Relaxed structures: HfNb2Mo3N6

In HfNb2Mo3N6, every Mo atom was replaced by Ti, V or Ru. Each began in the structure of HfNb2Mo3N6, and the atoms and the lattice relaxed within its symmetry.

HfNb2Mo3N6 (P312), relaxed in LDA (VASP):
{"group": "P312", "cell": {"a": 4.988, "c": 5.708}, "sites": [["Hf", "1d", "1/3", "2/3", 0.5], ["Mo", "1c", "1/3", "2/3", 0], ["Mo", "1e", "2/3", "1/3", 0], ["Mo", "1f", "2/3", "1/3", 0.5], ["N", "6l", 0.3396, 0.0033, 0.2474], ["Nb", "1a", 0, 0, 0], ["Nb", "1b", 0, 0, 0.5]]}

HfNb2Mo3N6 (P312), relaxed in r2SCAN-L (VASP):
{"group": "P312", "cell": {"a": 5.055, "c": 5.773}, "sites": [["Hf", "1d", "1/3", "2/3", 0.5], ["Mo", "1c", "1/3", "2/3", 0], ["Mo", "1e", "2/3", "1/3", 0], ["Mo", "1f", "2/3", "1/3", 0.5], ["N", "6l", 0.3333, 0.0003, 0.2487], ["Nb", "1a", 0, 0, 0], ["Nb", "1b", 0, 0, 0.5]]}

HfNb2Mo3N6 (P312), relaxed in HSE06 (our DFT code):
{"group": "P312", "cell": {"a": 5.011, "c": 5.72}, "sites": [["Hf", "1d", "1/3", "2/3", 0.5], ["Mo", "1c", "1/3", "2/3", 0], ["Mo", "1e", "2/3", "1/3", 0], ["Mo", "1f", "2/3", "1/3", 0.5], ["N", "6l", 0.3333, 0.0018, 0.2477], ["Nb", "1a", 0, 0, 0], ["Nb", "1b", 0, 0, 0.5]]}

HfNb2Ti3N6 (P312), relaxed in LDA (VASP):
{"group": "P312", "cell": {"a": 5.1, "c": 5.467}, "sites": [["Hf", "1d", "1/3", "2/3", 0.5], ["N", "6l", 0.3436, 0.0053, 0.2442], ["Nb", "1a", 0, 0, 0], ["Nb", "1b", 0, 0, 0.5], ["Ti", "1c", "1/3", "2/3", 0], ["Ti", "1e", "2/3", "1/3", 0], ["Ti", "1f", "2/3", "1/3", 0.5]]}

HfNb2Ti3N6 (P312), relaxed in r2SCAN (our DFT code):
{"group": "P312", "cell": {"a": 5.181, "c": 5.468}, "sites": [["Hf", "1d", "1/3", "2/3", 0.5], ["N", "6l", 0.3418, 0.005, 0.2438], ["Nb", "1a", 0, 0, 0], ["Nb", "1b", 0, 0, 0.5], ["Ti", "1c", "1/3", "2/3", 0], ["Ti", "1e", "2/3", "1/3", 0], ["Ti", "1f", "2/3", "1/3", 0.5]]}

HfNb2Ti3N6 (P312), relaxed in r2SCAN-L (VASP):
{"group": "P312", "cell": {"a": 5.181, "c": 5.49}, "sites": [["Hf", "1d", "1/3", "2/3", 0.5], ["N", "6l", 0.342, 0.0043, 0.2439], ["Nb", "1a", 0, 0, 0], ["Nb", "1b", 0, 0, 0.5], ["Ti", "1c", "1/3", "2/3", 0], ["Ti", "1e", "2/3", "1/3", 0], ["Ti", "1f", "2/3", "1/3", 0.5]]}

HfNb2Ti3N6 (P312), relaxed in HSE06 (our DFT code):
{"group": "P312", "cell": {"a": 5.15, "c": 5.453}, "sites": [["Hf", "1d", "1/3", "2/3", 0.5], ["N", "6l", 0.3412, 0.006, 0.243], ["Nb", "1a", 0, 0, 0], ["Nb", "1b", 0, 0, 0.5], ["Ti", "1c", "1/3", "2/3", 0], ["Ti", "1e", "2/3", "1/3", 0], ["Ti", "1f", "2/3", "1/3", 0.5]]}

HfNb2V3N6 (P312), spin-polarized, relaxed in LDA (VASP):
{"group": "P312", "cell": {"a": 4.936, "c": 5.507}, "sites": [["Hf", "1d", "1/3", "2/3", 0.5], ["N", "6l", 0.3506, 0.0098, 0.2418], ["Nb", "1a", 0, 0, 0], ["Nb", "1b", 0, 0, 0.5], ["V", "1c", "1/3", "2/3", 0], ["V", "1e", "2/3", "1/3", 0], ["V", "1f", "2/3", "1/3", 0.5]]}

HfNb2V3N6 (P312), spin-polarized, relaxed in r2SCAN (our DFT code) (doubtful):
{"group": "P312", "cell": {"a": 5.095, "c": 5.47}, "sites": [["Hf", "1d", "1/3", "2/3", 0.5], ["N", "6l", 0.34, 0.0054, 0.244], ["Nb", "1a", 0, 0, 0], ["Nb", "1b", 0, 0, 0.5], ["V", "1c", "1/3", "2/3", 0], ["V", "1e", "2/3", "1/3", 0], ["V", "1f", "2/3", "1/3", 0.5]]}

HfNb2Ru3N6 (P312), relaxed in LDA (VASP):
{"group": "P312", "cell": {"a": 5.001, "c": 5.594}, "sites": [["Hf", "1d", "1/3", "2/3", 0.5], ["N", "6l", 0, 0.3347, 0.2481], ["Nb", "1a", 0, 0, 0], ["Nb", "1b", 0, 0, 0.5], ["Ru", "1c", "1/3", "2/3", 0], ["Ru", "1e", "2/3", "1/3", 0], ["Ru", "1f", "2/3", "1/3", 0.5]]}

HfNb2Ru3N6 (P312), relaxed in r2SCAN (our DFT code):
{"group": "P312", "cell": {"a": 5.074, "c": 5.614}, "sites": [["Hf", "1d", "1/3", "2/3", 0.5], ["N", "6l", 0.0027, 0.3303, 0.2497], ["Nb", "1a", 0, 0, 0], ["Nb", "1b", 0, 0, 0.5], ["Ru", "1c", "1/3", "2/3", 0], ["Ru", "1e", "2/3", "1/3", 0], ["Ru", "1f", "2/3", "1/3", 0.5]]}

HfNb2Ru3N6 (P312), relaxed in r2SCAN-L (VASP):
{"group": "P312", "cell": {"a": 5.089, "c": 5.64}, "sites": [["Hf", "1d", "1/3", "2/3", 0.5], ["N", "6l", 0.0045, 0.3306, 0.2505], ["Nb", "1a", 0, 0, 0], ["Nb", "1b", 0, 0, 0.5], ["Ru", "1c", "1/3", "2/3", 0], ["Ru", "1e", "2/3", "1/3", 0], ["Ru", "1f", "2/3", "1/3", 0.5]]}

HfNb2Ru3N6 (P312), relaxed in HSE06 (our DFT code):
{"group": "P312", "cell": {"a": 5.041, "c": 5.588}, "sites": [["Hf", "1d", "1/3", "2/3", 0.5], ["N", "6l", 0.0007, 0.3285, 0.2491], ["Nb", "1a", 0, 0, 0], ["Nb", "1b", 0, 0, 0.5], ["Ru", "1c", "1/3", "2/3", 0], ["Ru", "1e", "2/3", "1/3", 0], ["Ru", "1f", "2/3", "1/3", 0.5]]}

HfNb2Ti3N6 (P312), held on the lattice of HfNb2Mo3N6, relaxed in PBEsol (our DFT code):
{"group": "P312", "cell": {"a": 5.003, "c": 5.729}, "sites": [["Hf", "1d", "1/3", "2/3", 0.5], ["N", "6l", 0.3383, 0.0047, 0.2425], ["Nb", "1a", 0, 0, 0], ["Nb", "1b", 0, 0, 0.5], ["Ti", "1c", "1/3", "2/3", 0], ["Ti", "1e", "2/3", "1/3", 0], ["Ti", "1f", "2/3", "1/3", 0.5]]}

HfNb2Ti3N6 (P312), held on the lattice of HfNb2Mo3N6, relaxed in LDA (VASP):
{"group": "P312", "cell": {"a": 4.988, "c": 5.709}, "sites": [["Hf", "1d", "1/3", "2/3", 0.5], ["N", "6l", 0.3412, 0.0043, 0.2431], ["Nb", "1a", 0, 0, 0], ["Nb", "1b", 0, 0, 0.5], ["Ti", "1c", "1/3", "2/3", 0], ["Ti", "1e", "2/3", "1/3", 0], ["Ti", "1f", "2/3", "1/3", 0.5]]}

HfNb2Ti3N6 (P312), held on the lattice of HfNb2Mo3N6, relaxed in r2SCAN (our DFT code):
{"group": "P312", "cell": {"a": 5.041, "c": 5.754}, "sites": [["Hf", "1d", "1/3", "2/3", 0.5], ["N", "6l", 0.3386, 0.0037, 0.2413], ["Nb", "1a", 0, 0, 0], ["Nb", "1b", 0, 0, 0.5], ["Ti", "1c", "1/3", "2/3", 0], ["Ti", "1e", "2/3", "1/3", 0], ["Ti", "1f", "2/3", "1/3", 0.5]]}

HfNb2Ti3N6 (P312), held on the lattice of HfNb2Mo3N6, relaxed in r2SCAN-L (VASP):
{"group": "P312", "cell": {"a": 5.055, "c": 5.773}, "sites": [["Hf", "1d", "1/3", "2/3", 0.5], ["N", "6l", 0.3388, 0.0032, 0.2417], ["Nb", "1a", 0, 0, 0], ["Nb", "1b", 0, 0, 0.5], ["Ti", "1c", "1/3", "2/3", 0], ["Ti", "1e", "2/3", "1/3", 0], ["Ti", "1f", "2/3", "1/3", 0.5]]}

HfNb2Ti3N6 (P312), held on the lattice of HfNb2Mo3N6, relaxed in HSE06 (our DFT code):
{"group": "P312", "cell": {"a": 5.011, "c": 5.721}, "sites": [["Hf", "1d", "1/3", "2/3", 0.5], ["N", "6l", 0.3384, 0.0045, 0.2406], ["Nb", "1a", 0, 0, 0], ["Nb", "1b", 0, 0, 0.5], ["Ti", "1c", "1/3", "2/3", 0], ["Ti", "1e", "2/3", "1/3", 0], ["Ti", "1f", "2/3", "1/3", 0.5]]}
